Hexagonal MgLuZn from first principles

MgLuZn was built from MgLaZn (P-62m) by replacing La by Lu.

How was it computed?
Structure relaxed by PBEsol in our DFT code. Also run on that structure: r2SCAN+SOC (VASP). Relaxed separately: the hybrid HSE06 (our DFT code) and the machine-learned potential PET-OMat-S.

Computing times, on virtual CPUs of a shared AMD EPYC server
Method | k-points | One run
PBEsol (our DFT code) | 5×5×7 | 94 s on 1 CPU
r2SCAN (our DFT code) | 5×5×7 | 41 s on 1 CPU
r2SCAN-L (VASP) | 5×5×7 | not given
r2SCAN+SOC (VASP) | 5×5×7 | not given
HSE06 (our DFT code) | 5×5×7 | 2.6 min on 6 CPUs
PET-OMat-S | n/a | under 1 s on 1 CPU
One run is the wall time to compute the 9-atom cell from scratch, at fixed geometry with those k-points, plus any analysis of its bands, orbitals and charges, which differs between methods.

HSE06 tends to make a metal's bands too wide and its moments too large, so a GGA is often nearer to measurement. The density of states is a broadened average over interpolated bands, and can be 20% or more from the value at the Fermi level itself.

Where are the atoms?
The crystal is hexagonal (P-62m). Its primitive cell in POSCAR format:
MgLuZn
1.0
7.2569 0 0
-3.6284 6.2846 0
0 0 4.1011
Mg Zn Lu
3 3 3
Direct
0 0.2472 0.5
0.2472 0 0.5
0.7528 0.7528 0.5
0 0 0
0.6667 0.3333 0.5
0.3333 0.6667 0.5
0 0.5853 0
0.5853 0 0
0.4147 0.4147 0

What does the calculation predict?
Property | Method and value
Formation energy (eV/atom) | PBEsol gives −0.226, HSE06 gives −0.256, PET-OMat-S gives −0.242
Volume per atom (Å³) | PBEsol gives 20.78, HSE06 gives 22.02, PET-OMat-S gives 21.65
Bulk modulus (GPa) | HSE06 gives 56, PET-OMat-S gives 54
Density of states at E_F (states/eV per atom) | PBEsol gives 0.66, HSE06 gives 0.51, r2SCAN+SOC gives 0.59
Highest phonon at Γ (cm⁻¹) | PBEsol gives 271, HSE06 gives 252, PET-OMat-S gives 266

It has no band gap in PBEsol. It has none in HSE06 either.

What is known of its stability?
At 0 K, PBEsol finds no imaginary vibration at the zone centre.